Relaxed structures: AlIn3Ge4O14

In AlIn3Ge4O14, every Al atom was replaced by Ga or Y. Each began in the structure of AlIn3Ge4O14, and the atoms and the lattice relaxed within its symmetry.

In3GaGe4O14 (R-3m), unstable to distortion according to a learned potential, relaxed in PBEsol (VASP):
{"group": "R-3m", "cell": {"a": 6.872, "c": 16.703}, "sites": [["Ga", "3b", 0, 0, 0.5], ["Ge", "3a", 0, 0, 0], ["Ge", "9d", 0, 0.5, 0.5], ["In", "9e", 0, 0.5, 0], ["O", "6c", 0, 0, 0.3849], ["O", "18h", 0.0572, 0.5286, 0.6108], ["O", "18h", 0.0585, 0.5292, 0.8588]]}

In3GaGe4O14 (R-3m), unstable to distortion according to a learned potential, relaxed in r2SCAN (VASP):
{"group": "R-3m", "cell": {"a": 6.863, "c": 16.678}, "sites": [["Ga", "3b", 0, 0, 0.5], ["Ge", "3a", 0, 0, 0], ["Ge", "9d", 0, 0.5, 0.5], ["In", "9e", 0, 0.5, 0], ["O", "6c", 0, 0, 0.385], ["O", "18h", 0.0583, 0.5292, 0.6106], ["O", "18h", 0.0598, 0.5299, 0.8585]]}

YIn3Ge4O14 (R-3m), relaxed in PBEsol (VASP):
{"group": "R-3m", "cell": {"a": 6.9, "c": 17.159}, "sites": [["Ge", "3b", 0, 0, 0.5], ["Ge", "9e", 0, 0.5, 0], ["In", "9d", 0, 0.5, 0.5], ["O", "6c", 0, 0, 0.1293], ["O", "18h", 0.0599, 0.5299, 0.1097], ["O", "18h", 0.0607, 0.5304, 0.3582], ["Y", "3a", 0, 0, 0]]}

YIn3Ge4O14 (R-3m), relaxed in r2SCAN (VASP):
{"group": "R-3m", "cell": {"a": 6.904, "c": 17.109}, "sites": [["Ge", "3b", 0, 0, 0.5], ["Ge", "9e", 0, 0.5, 0], ["In", "9d", 0, 0.5, 0.5], ["O", "6c", 0, 0, 0.1299], ["O", "18h", 0.0618, 0.5309, 0.1093], ["O", "18h", 0.0625, 0.5312, 0.3585], ["Y", "3a", 0, 0, 0]]}
